Ba2AgCu (P4/mmm)

This crystal was derived from Ba2AuCu (P4/mmm) by replacing Au by Ag.

Method
Structure relaxed by r2SCAN in our DFT code. Relaxed separately: PBEsol (our DFT code).

Computing times, on virtual CPUs of a shared AMD EPYC server
Method | k-points | One run
r2SCAN (our DFT code) | 9×9×5 | 33 s on 1 CPU
PBEsol (our DFT code) | 9×9×5 | 27 s on 1 CPU
r2SCAN+D3(BJ) (GPAW) | 9×9×5 | not given
MS1 (VASP) | 9×9×5 | not given
HSE06 (our DFT code) | 7×7×4 | 49 s on 2 CPUs
One run is the wall time to compute the 4-atom cell from scratch, at fixed geometry with those k-points, plus any analysis of its bands, orbitals and charges, which differs between methods.

The plasma energy is the unscreened one, from the bands' slopes on the Fermi surface, which was sampled on a fine grid of its own, and not on the k-mesh. It is not the plasmon's energy, which is shifted by transitions between bands. Among metals that have been measured, Drude fits to optical data mostly come within 10% of such values for simple and noble metals. They are up to about 40% lower for transition metals and their compounds, and lower still for strongly correlated ones. The mean over directions is a root mean square. The resistivity is only the part that phonons cause in a perfect, ordered crystal, by the Boltzmann equation with harmonic phonons and no thermal expansion. In tests, half of 74 compounds measured 1.1 to 2 times r2SCAN's value, or 1.2 to 2.1 times PBEsol's, in part from their defects. A quarter measured more, carbides often several times as much, and a few about a third less than was computed. The mean over directions is the inverse of the mean conductivity, and is near a polycrystal's value.

Structure
data_Ba2AgCu
_symmetry_space_group_name_H-M 'P4/mmm'
_symmetry_Int_Tables_number 123
_cell_length_a 3.989
_cell_length_b 3.989
_cell_length_c 8.052
_cell_angle_alpha 90
_cell_angle_beta 90
_cell_angle_gamma 90
loop_
_atom_site_label
_atom_site_fract_x
_atom_site_fract_y
_atom_site_fract_z
Cu1 0.5 0.5 0
Ba1 0 0 0.2388
Ag1 0.5 0.5 0.5

Properties
Property | r2SCAN | PBEsol
Formation energy (eV/atom) | −0.056 | −0.037
Volume per atom (Å³) | 32.04 | 29.98
Resistivity from phonons at 300 K (mean over directions), in μΩ cm | 37.3 | 36.3
Drude plasma energy (mean over directions), in eV | 4.63 | 4.76

It has no band gap in r2SCAN. It has none in HSE06 either.

Stability
At 0 K, r2SCAN finds no imaginary vibration in a supercell of 72 atoms.